Relaxed structures: InGa6P3As4

In InGa6P3As4, one Ga atom in 18 (site 1 of 6) was replaced by Fe or Ge. All runs used one cell of 42 atoms, in which the atoms and the lattice relaxed.

InGa6P3As4 (R3m), relaxed in HSE06:
{"group": "R3m", "cell": {"a": 3.996, "c": 68.592}, "sites": [["As", "3a", 0, 0, 0.2513], ["As", "3a", 0, 0, 0.39], ["As", "3a", 0, 0, 0.5367], ["As", "3a", 0, 0, 0.8221], ["Ga", "3a", 0, 0, 0.1433], ["Ga", "3a", 0, 0, 0.2871], ["Ga", "3a", 0, 0, 0.5725], ["Ga", "3a", 0, 0, 0.7112], ["Ga", "3a", 0, 0, 0.8579], ["Ga", "3a", 0, 0, 0.9992], ["In", "3a", 0, 0, 0.4284], ["P", "3a", 0, 0, 0.1089], ["P", "3a", 0, 0, 0.6766], ["P", "3a", 0, 0, 0.9646]]}

Fe substituting for Ga (site 1 of 6) in InGa6P3As4 (R3m), 1 in 18, spin-polarized, relaxed in r2SCAN:
42
Lattice="0 6.9081 0.0001 -5.9825 3.454 0.0001 -1.9944 1.1515 22.7803" pbc="T T T"
P -1.994 1.16 0.657
P -3.981 4.601 0.657
P -5.99 8.055 0.657
Ga -1.995 1.152 3.019
Ga -3.988 4.605 3.019
Ga -5.983 8.059 3.019
As -3.988 2.303 3.856
As -5.984 5.757 3.856
As -1.994 5.756 3.856
In -5.982 5.756 6.488
In -1.994 5.757 6.488
In -3.989 9.21 6.488
P -5.982 3.454 7.452
P -1.994 3.454 7.451
P -3.988 6.908 7.452
Ga -5.983 3.454 9.801
Ga -1.994 3.454 9.801
Ga -3.988 6.908 9.801
As -1.994 1.151 10.628
As -3.988 4.605 10.629
As -5.983 8.059 10.628
Ga -1.994 1.152 13.077
Ga -3.988 4.605 13.079
Ga -5.983 8.059 13.077
As -5.983 5.757 13.904
As -1.994 5.757 13.904
As -3.989 9.21 13.904
Ga -3.988 2.303 16.355
Ga -5.982 5.757 16.355
Ga -1.994 5.757 16.355
As -5.981 3.455 17.179
As -1.996 3.455 17.179
As -3.988 6.906 17.179
Ga -5.981 3.455 19.636
Ga -1.996 3.455 19.636
Ga -3.989 6.906 19.636
P -1.994 1.152 20.361
P -3.989 4.605 20.39
P -5.983 8.06 20.361
Ga -1.995 1.152 22.728
Fe -3.989 4.606 22.745
Ga -5.983 8.06 22.728

Fe substituting for Ga (site 1 of 6) in InGa6P3As4 (R3m), 1 in 18, spin-polarized, relaxed in PBEsol (doubtful: it relaxed to a cell whose proportions differ from the given one's by over 8%):
42
Lattice="-0.0009 6.8831 -0.0018 -5.9623 3.4424 -0.0036 -1.977 1.1415 22.657" pbc="T T T"
P -1.992 1.224 0.616
P -3.908 4.55 0.605
P -0.069 4.554 0.617
Ga -1.982 1.154 2.967
Ga -3.955 4.578 2.962
Ga -5.966 8.023 2.963
As -5.949 5.729 3.803
As -1.981 5.738 3.81
As -3.974 9.171 3.809
In -5.954 5.732 6.42
In -1.984 5.736 6.426
In -3.973 9.175 6.424
P -5.958 3.44 7.391
P -1.982 3.438 7.386
P -3.971 6.881 7.391
Ga -5.957 3.44 9.734
Ga -1.982 3.439 9.73
Ga -3.97 6.88 9.734
As -1.982 1.145 10.564
As -3.969 4.586 10.566
As -5.958 8.028 10.561
Ga -1.982 1.145 13.01
Ga -3.97 4.586 13.013
Ga -5.958 8.028 13.006
As -5.959 5.735 13.836
As -1.981 5.735 13.838
As -3.971 9.173 13.836
Ga -5.958 5.734 16.287
Ga -1.981 5.734 16.288
Ga -3.97 9.173 16.286
As -5.952 3.441 17.109
As -1.987 3.441 17.112
As -3.97 6.875 17.109
Ga -5.947 3.445 19.57
Ga -1.989 3.443 19.574
Ga -3.97 6.87 19.57
P -3.97 4.586 20.342
P -5.957 8.028 20.265
P -1.983 8.026 20.267
Ga -1.981 1.145 22.638
Fe -3.964 4.583 22.615
Ga -5.958 8.027 22.635

Fe substituting for Ga (site 1 of 6) in InGa6P3As4 (R3m), 1 in 18, spin-polarized, relaxed in HSE06:
42
Lattice="-0.0001 6.927 0.0001 -5.9991 3.4636 0.0001 -2.0001 1.1547 22.827" pbc="T T T"
P -4.004 4.62 0.665
P -5.995 8.084 0.665
P -1.999 8.077 0.665
Ga -4 4.619 3.036
Ga -5.998 8.082 3.036
Ga -1.999 8.08 3.036
As -3.997 2.31 3.873
As -6.001 5.774 3.874
As -1.999 5.77 3.873
In -3.999 2.309 6.506
In -5.999 5.772 6.506
In -1.999 5.773 6.506
P -5.999 3.463 7.457
P -1.999 3.463 7.457
P -3.999 6.927 7.457
Ga -5.999 3.464 9.815
Ga -2 3.464 9.815
Ga -4 6.927 9.815
As -2 1.155 10.644
As -4 4.618 10.644
As -5.999 8.082 10.644
Ga -2 1.155 13.1
Ga -4 4.618 13.101
Ga -6 8.082 13.1
As -4 2.309 13.929
As -6 5.773 13.93
As -2 5.773 13.929
Ga -4 2.309 16.387
Ga -6 5.773 16.387
Ga -2 5.773 16.387
As -5.998 3.465 17.213
As -2.002 3.465 17.213
As -4 6.925 17.213
Ga -1.999 3.463 19.676
Ga -4 6.93 19.676
Ga -6.002 10.39 19.676
P -2 1.155 20.404
P -4 4.619 20.423
P -6 8.082 20.404
Ga -2 1.154 22.776
Fe -4 4.618 22.801
Ga -5.999 8.082 22.776

Ge substituting for Ga (site 1 of 6) in InGa6P3As4 (R3m), 1 in 18, spin-polarized, relaxed in r2SCAN:
42
Lattice="0.0006 6.9327 0.0006 -6.003 3.4658 0.0012 -2.0044 1.1572 22.7595" pbc="T T T"
P -4.059 4.655 0.662
P -2.002 8.022 0.662
P -5.946 8.122 0.663
Ga -4.007 4.624 3.029
Ga -5.998 8.091 3.03
Ga -2 8.082 3.029
As -3.998 2.313 3.848
As -6.007 5.779 3.849
As -2.001 5.773 3.849
In -4.001 2.312 6.49
In -6.006 5.778 6.49
In -2.001 5.775 6.49
P -6.004 3.466 7.441
P -2.002 3.467 7.446
P -4.002 6.933 7.441
Ga -6.004 3.467 9.796
Ga -2.003 3.468 9.8
Ga -4.004 6.933 9.796
As -4.005 4.623 10.621
As -6.004 8.089 10.618
As -2.002 8.088 10.618
Ga -2.003 1.156 13.068
Ga -4.004 4.623 13.074
Ga -6.004 8.089 13.07
As -6.006 5.779 13.894
As -2.001 5.779 13.893
As -4.003 9.242 13.893
Ga -6.008 5.78 16.344
Ga -2 5.78 16.343
Ga -4.004 9.241 16.344
As -5.999 3.47 17.166
As -2.009 3.471 17.165
As -4.004 6.927 17.166
Ga -1.997 3.464 19.619
Ga -4.005 6.942 19.62
Ga -6.012 10.397 19.621
P -2.005 1.158 20.323
P -6.006 8.09 20.325
P -4.005 4.624 20.363
Ga -2.004 1.157 22.672
Ga -6.006 8.089 22.674
Ge -4.005 4.623 22.754

Ge substituting for Ga (site 1 of 6) in InGa6P3As4 (R3m), 1 in 18, spin-polarized, relaxed in PBEsol (doubtful: it relaxed to a cell whose proportions differ from the given one's by over 8%):
42
Lattice="0.0012 6.9167 0.0011 -5.9882 3.4573 0.0021 -2.002 1.1558 22.7089" pbc="T T T"
P -4.041 4.639 0.661
P -1.997 8.011 0.662
P -5.938 8.099 0.663
Ga -3.994 4.612 3.024
Ga -5.985 8.07 3.025
Ga -1.995 8.066 3.024
As -3.99 2.306 3.842
As -5.99 5.764 3.843
As -1.995 5.761 3.842
In -3.992 2.306 6.474
In -5.991 5.765 6.474
In -1.997 5.763 6.474
P -5.99 3.458 7.42
P -1.997 3.459 7.424
P -3.993 6.917 7.42
Ga -5.991 3.46 9.769
Ga -2 3.46 9.773
Ga -3.995 6.917 9.769
As -3.996 4.613 10.594
As -5.99 8.071 10.592
As -1.998 8.07 10.591
Ga -1.999 1.154 13.038
Ga -3.995 4.612 13.044
Ga -5.99 8.07 13.04
As -5.993 5.766 13.864
As -1.997 5.766 13.863
As -3.994 9.221 13.864
Ga -5.995 5.767 16.311
Ga -1.996 5.768 16.31
Ga -3.995 9.22 16.311
As -5.986 3.463 17.133
As -2.006 3.464 17.132
As -3.995 6.911 17.133
Ga -1.995 3.458 19.582
Ga -3.997 6.927 19.584
Ga -5.999 10.374 19.585
P -2.003 1.156 20.28
P -3.998 4.614 20.317
P -5.994 8.072 20.282
Ga -2.002 1.156 22.624
Ga -5.994 8.071 22.626
Ge -3.997 4.614 22.704

Ge substituting for Ga (site 1 of 6) in InGa6P3As4 (R3m), 1 in 18, spin-polarized, relaxed in HSE06:
42
Lattice="-0.001 6.9448 -0.0001 -6.0158 3.4732 -0.0003 -2.0044 1.1572 22.7919" pbc="T T T"
Ge -2.005 3.472 0.015
P -4.073 4.666 0.662
P -2.005 8.034 0.662
P -5.957 8.136 0.662
Ga -4.018 4.635 3.032
Ga -6.011 8.106 3.033
Ga -2.006 8.096 3.033
As -4.006 2.318 3.857
As -6.021 5.791 3.858
As -2.006 5.782 3.857
In -4.009 2.317 6.496
In -6.019 5.79 6.497
In -2.006 5.785 6.496
P -6.016 3.473 7.437
P -2.006 3.473 7.444
P -4.011 6.945 7.437
Ga -6.015 3.473 9.799
Ga -2.006 3.473 9.804
Ga -4.011 6.945 9.799
As -4.011 4.631 10.627
As -6.015 8.103 10.624
As -2.006 8.101 10.624
Ga -2.005 1.157 13.082
Ga -4.011 4.63 13.086
Ga -6.016 8.103 13.082
As -6.017 5.789 13.909
As -2.004 5.788 13.909
As -4.011 9.258 13.909
Ga -6.018 5.789 16.367
Ga -2.002 5.788 16.367
Ga -4.01 9.257 16.367
As -6.009 3.476 17.192
As -2.01 3.475 17.192
As -4.01 6.938 17.192
Ga -1.999 3.469 19.655
Ga -4.01 6.95 19.654
Ga -6.02 10.414 19.654
P -2.004 1.156 20.358
P -4.009 4.629 20.407
P -6.015 8.102 20.357
Ga -6.016 8.104 22.714
Ga -2.007 8.102 22.714
